Hexagonal V2Nb3N5 from first principles

This crystal was built from Ta2Nb3N5 (P-6m2; itself made from NbN by substitution) by replacing Ta by V.

How was it computed?
We optimised the atoms and lattice with plane-wave PBEsol in our DFT code, keeping the symmetry. We then ran the hybrid HSE06 (our DFT code) on the result. For comparison we relaxed it with the machine-learned potential PET-OMat-S.

Computing times, on virtual CPUs of a shared AMD EPYC server
Method | k-points | One run
PBEsol (our DFT code) | 12×12×2 | 21 s on 1 CPU
r2SCAN (our DFT code) | 12×12×2 | 39 s on 1 CPU
mBEEF (VASP) | 12×12×2 | not given
HSE06 (our DFT code) | 11×11×2 | 44 s on 4 CPUs
HSEsol (our DFT code) | 7×7×1 | 42 s on 1 CPU
PET-OMat-S | n/a | under 1 s on 1 CPU
One run is the wall time to compute the 10-atom cell from scratch, at fixed geometry with those k-points, plus any analysis of its bands, orbitals and charges, which differs between methods.

HSE06 tends to make a metal's bands too wide and its moments too large, so a GGA is often nearer to measurement. The density of states is a broadened average over interpolated bands, and can be 20% or more from the value at the Fermi level itself.

What does the calculation predict?
Property | Method and value
Formation energy (eV/atom) | PBEsol gives −1.283, PET-OMat-S gives −1.114
Volume per atom (Å³) | PBEsol gives 9.79, PET-OMat-S gives 10.16
Bulk modulus (GPa) | PBEsol gives 339, PET-OMat-S gives 323
Density of states at E_F (states/eV per atom) | PBEsol gives 0.17, HSE06 gives 0.04
Shear modulus (GPa) | PBEsol gives 231, PET-OMat-S gives 212
Debye temperature from elasticity (K) | PBEsol gives 847, PET-OMat-S gives 818

It has no band gap in PBEsol, and the states at the Fermi level are mainly Nb d and V d. It has none in HSE06 either.

What is known of its stability?
At 0 K, PBEsol finds no imaginary vibration in a supercell of 500 atoms.

Where are the atoms?
The crystal is hexagonal (P-6m2). Its primitive cell in fractional coordinates:
a, b, c = 2.86, 2.86, 13.823 Å; α, β, γ = 90°, 90°, 120°
N 0.3333 0.6667 0.8133
N 0.3333 0.6667 0
N 0.3333 0.6667 0.1867
N 0.3333 0.6667 0.3958
N 0.3333 0.6667 0.6042
Nb 0.6667 0.3333 0.2911
Nb 0.6667 0.3333 0.5
Nb 0.6667 0.3333 0.7089
V 0.6667 0.3333 0.9067
V 0.6667 0.3333 0.0933